Crystal record: Hf2ZrS4Se2 (C2/m)

The starting structure is that of HfS2 (P-3m1), with 1/3 of the S replaced by Se and 1/3 of the Hf replaced by Zr in one ordered arrangement.

How was it computed?
GPAW relaxed the cell in PBE+D3(BJ), with GPAW's PBE PAW data sets, plane waves to 550 eV, Gaussian smearing of 0.02 eV, D3(BJ) dispersion. A copy was also relaxed with the machine-learned potential PET-OMAD-S+D3(BJ).

Computing times, on virtual CPUs of a shared server
Method | k-points | One run
PBE+D3(BJ) (GPAW) | 7×7×3 | 3.7 min on 8 CPUs
PET-OMAD-S+D3(BJ) | n/a | under 1 s on 1 CPU
One run is the wall time to compute the 9-atom cell from scratch, at fixed geometry with those k-points, plus any analysis of its bands, orbitals and charges, which differs between methods.

The formation energy's elemental references include the S8 molecule.

What does the calculation predict?
Property | PBE+D3(BJ) | PET-OMAD-S+D3(BJ)
Band gap (eV) | 0.54 | n/a
Formation energy (eV/atom) | −1.575 | −1.573
Volume per atom (Å³) | 22.63 | 21.15
Bulk modulus (GPa) | n/a | 45
Highest TO phonon at Γ (cm⁻¹) | n/a | 329

In PBE+D3(BJ) the gap is indirect; the valence edge is mainly S p and Se p; the conduction edge is mainly Hf d and Zr d.

What is known of its stability?
At 0 K, PBE+D3(BJ) in the program VASP finds no imaginary vibration at the zone centre.

Where are the atoms?
data_Hf2ZrS4Se2
_symmetry_space_group_name_H-M 'C2/m'
_symmetry_Int_Tables_number 12
_cell_length_a 13.419
_cell_length_b 3.654
_cell_length_c 8.577
_cell_angle_alpha 90
_cell_angle_beta 104.47
_cell_angle_gamma 90
loop_
_atom_site_label
_atom_site_fract_x
_atom_site_fract_y
_atom_site_fract_z
S1 0.0256 0 0.8053
S2 0.6928 0 0.1375
Se1 0.3675 0 0.463
Zr1 0 0.5 0
Hf1 0.166 0 0.328

Hf has 3 S at 2.54 and 3 Se at 2.66 to 2.68 Å; Zr has 6 S at 2.56 Å.